Relaxed structures: GaP

In GaP, one Ga atom in 16 was replaced by Al or Sn. All runs used one cell of 32 atoms, in which the atoms and the lattice relaxed.

Al substituting for Ga in GaP (F-43m), 1 in 16, relaxed in r2SCAN (VASP):
{"group": "I-43m", "cell": {"a": 10.9}, "sites": [["Al", "2a", 0, 0, 0], ["Ga", "6b", 0, 0, 0.5], ["Ga", "24g", 0.0001, 0.2501, 0.2501], ["P", "8c", 0.1251, 0.1251, 0.1251], ["P", "24g", 0.1249, 0.1249, 0.625]]}

Al substituting for Ga in GaP (F-43m), 1 in 16, relaxed in PBEsol (VASP):
{"group": "I-43m", "cell": {"a": 10.876}, "sites": [["Al", "2a", 0, 0, 0], ["Ga", "6b", 0, 0, 0.5], ["Ga", "24g", 0, 0.2502, 0.2502], ["P", "8c", 0.1253, 0.1253, 0.1253], ["P", "24g", 0.1249, 0.1249, 0.625]]}

Sn substituting for Ga in GaP (F-43m), 1 in 16, relaxed in r2SCAN (VASP):
{"group": "I-43m", "cell": {"a": 10.958}, "sites": [["Ga", "6b", 0, 0, 0.5], ["Ga", "24g", 0.0014, 0.2527, 0.7473], ["P", "8c", 0.1329, 0.1329, 0.1329], ["P", "24g", 0.1241, 0.1241, 0.625], ["Sn", "2a", 0, 0, 0]]}

Sn substituting for Ga in GaP (F-43m), 1 in 16, relaxed in PBEsol (VASP):
{"group": "I-43m", "cell": {"a": 10.93}, "sites": [["Ga", "6b", 0, 0, 0.5], ["Ga", "24g", 0.0017, 0.2527, 0.7473], ["P", "8c", 0.133, 0.133, 0.133], ["P", "24g", 0.1242, 0.1242, 0.6249], ["Sn", "2a", 0, 0, 0]]}

Sn substituting for Ga in GaP (F-43m), 1 in 16, relaxed in LDA (GPAW):
{"group": "I-43m", "cell": {"a": 10.926}, "sites": [["Ga", "6b", 0, 0, 0.5], ["Ga", "24g", 0.0017, 0.2525, 0.7475], ["P", "8c", 0.1321, 0.1321, 0.1321], ["P", "24g", 0.1243, 0.1243, 0.6249], ["Sn", "2a", 0, 0, 0]]}
